Relaxed structures: In2Al3P2As3

One point defect at a time was put into In2Al3P2As3: Al vacancy (next to 1 As and 3 P); Al-on-As antisite (next to 3 Al and 1 In); As-on-In antisite (next to 3 As and 1 P). The perfect cell has 30 atoms. Its lattice was held, and the atoms relaxed.

In2Al3P2As3 (Cm), relaxed in LDA (VASP):
{"group": "Cm", "cell": {"a": 7.002, "b": 4.043, "c": 16.696, "beta": 98.04}, "sites": [["Al", "2a", 0.1969, 0, 0.591], ["Al", "2a", 0.2984, 0.5, 0.3955], ["Al", "2a", 0.4034, 0, 0.2104], ["As", "2a", 0.0543, 0, 0.1631], ["As", "2a", 0.2464, 0, 0.7378], ["As", "2a", 0.3477, 0.5, 0.5435], ["In", "2a", 0.0016, 0, 0.0052], ["In", "2a", 0.1002, 0.5, 0.7992], ["P", "2a", 0.1502, 0.5, 0.951], ["P", "2a", 0.451, 0, 0.3533]]}

A neutral Al vacancy (next to 1 As and 3 P) in In2Al3P2As3 (Cm), 30-atom cell, spin-polarized, relaxed in LDA (VASP):
29
Lattice="6.064 -3.5011 0 6.064 3.5011 0 -2.0213 1.167 16.5316" pbc="T T T"
In -0.002 0.006 0.145
In 4.036 -0.002 0.145
In 8.086 0 0.122
As 8.073 0.007 2.742
As -0.017 0.021 2.762
As 4.016 0.005 2.762
Al 6.048 -1.128 3.601
Al 4.04 2.336 3.595
Al 8.044 2.329 3.601
P 6.049 -1.229 5.937
P 2.068 -1.123 5.937
P 3.99 2.365 5.924
Al 2.024 1.179 6.528
Al 10.097 1.159 6.528
As 6.087 1.153 8.631
As 2.036 1.161 9.001
As 10.12 1.157 9.001
Al 4.121 0.028 9.631
Al 8.04 0.026 9.647
Al 6.079 3.419 9.631
As 4.076 0.012 12.121
As 8.075 0.006 12.131
As 6.071 3.466 12.121
In 2.043 -1.164 13.2
In 6.072 -1.187 13.2
In 4.043 2.334 13.214
P 2.026 -1.161 15.722
P 6.061 -1.174 15.722
P 4.033 2.339 15.734

A neutral Al-on-As antisite (next to 3 Al and 1 In) in In2Al3P2As3 (Cm), 30-atom cell, spin-polarized, relaxed in LDA (VASP):
30
Lattice="6.064 -3.5011 0 6.064 3.5011 0 -2.0213 1.167 16.5316" pbc="T T T"
In 4.055 -0.006 0.046
In 8.097 -0.008 0.046
In 0.029 -0.017 0.073
Al -0.019 0.011 2.645
As 4.04 0 2.67
As 8.084 0.003 2.67
Al 2.083 -1.203 3.525
Al 6.066 -1.103 3.543
Al 3.988 2.3 3.543
P 2.016 -1.164 5.882
P 6.052 -1.138 5.898
P 4.012 2.33 5.898
Al 4.037 -2.331 6.549
Al 1.999 1.171 6.565
Al 6.05 1.184 6.565
As 4.039 -2.332 8.989
As 2.009 1.168 9.004
As 6.057 1.178 9.004
Al -0.008 0.005 9.774
Al 4.036 0.001 9.759
Al 8.081 0.006 9.759
As -0.006 0.003 12.189
As 4.048 -0.024 12.175
As 8.109 0.007 12.175
In 2.017 -1.164 13.204
In 6.091 -1.158 13.191
In 4.048 2.306 13.191
P 2.039 -1.177 15.693
P 6.079 -1.172 15.676
P 4.054 2.324 15.676

A neutral As-on-In antisite (next to 3 As and 1 P) in In2Al3P2As3 (Cm), 30-atom cell, relaxed in LDA (VASP):
30
Lattice="6.064 -3.5011 0 6.064 3.5011 0 -2.0213 1.167 16.5316" pbc="T T T"
In 0.016 -0.009 0.132
In 4.063 -0.026 0.116
In 8.118 -0.005 0.116
As 0.009 -0.005 2.736
As 4.038 0.014 2.721
As 8.071 -0.003 2.721
Al 2.026 -1.17 3.49
Al 6.054 -1.166 3.487
Al 4.037 2.342 3.487
P 2.027 -1.17 5.847
P 6.065 -1.17 5.845
P 4.046 2.335 5.845
Al 4.043 -2.334 6.522
Al 2.024 1.166 6.518
Al 6.066 1.165 6.518
As 4.031 -2.327 8.964
As 2.011 1.181 8.967
As 6.046 1.169 8.967
Al -0.01 0.006 9.713
Al 4.023 0.002 9.731
Al 8.073 0.016 9.731
As 0.031 -0.018 12.137
As 3.989 -0.024 12.163
As 8.08 0.059 12.163
As 2.005 -1.158 13.177
In 6.057 -1.168 13.235
In 4.04 2.341 13.235
P 6.083 -1.179 15.743
P 4.063 2.324 15.743
P 2.055 -1.186 15.804
